Relaxed structures: Mo2S3Se

In a sheet of Mo2S3Se, every Mo atom was replaced by Zr, W or Re. Each began in the structure of Mo2S3Se, and the atoms and the in-plane lattice relaxed within its symmetry.

A sheet of Zr2S3Se, relaxed in r2SCAN (VASP):
6
Lattice="3.6112 0 0 0 6.2485 0 0 0 16.3891" pbc="T T F"
S 1.806 1.009 6.583
S 0 4.218 6.563
Zr 1.806 3.111 7.982
Zr 0 0.019 8.228
S 1.806 1.07 9.7
Se 0 4.112 9.8

A sheet of Zr2S3Se, relaxed in PBEsol (VASP):
6
Lattice="3.5569 0 0 0 6.1552 0 0 0 16.3891" pbc="T T F"
S 0 4.179 6.548
S 1.778 0.972 6.591
Zr 1.778 3.065 7.939
Zr 0 0.018 8.268
S 1.778 1.075 9.714
Se 0 4.027 9.796

A sheet of W2S3Se, relaxed in r2SCAN (VASP):
6
Lattice="3.2154 0 0 0 5.5637 0 0 0 16.3081" pbc="T T F"
S 1.608 0.926 6.515
S 0 3.71 6.548
W 0 0.015 8.074
W 1.608 2.767 8.076
S 1.608 0.927 9.619
Se 0 3.71 9.789

A sheet of Re2S3Se, unstable to distortion according to a learned potential, relaxed in r2SCAN (VASP):
6
Lattice="3.0646 0 0 0 5.8232 0 0 0 16.2676" pbc="T T F"
S 1.532 0.941 6.384
S 0 3.942 6.71
Re 1.532 2.631 8.047
Re 0 0.195 8.053
Se 0 3.948 9.593
S 1.532 0.96 9.715

A sheet of Zr2S3Se, held on the lattice of Mo2S3Se, relaxed in r2SCAN (VASP):
6
Lattice="3.2167 0 0 0 5.5668 0 0 0 16.2845" pbc="T T F"
S 1.608 0.868 6.432
S 0 3.775 6.358
Zr 1.608 2.774 7.883
Zr 0 0 8.217
S 1.608 0.988 9.766
Se 0 3.656 9.893

A sheet of Zr2S3Se, held on the lattice of Mo2S3Se, relaxed in PBEsol (VASP):
6
Lattice="3.1714 0 0 0 5.4878 0 0 0 16.2845" pbc="T T F"
S 0 3.725 6.334
S 1.586 0.842 6.408
Zr 1.586 2.707 7.873
Zr 0 5.453 8.197
S 1.586 1.02 9.761
Se 0 3.632 9.977
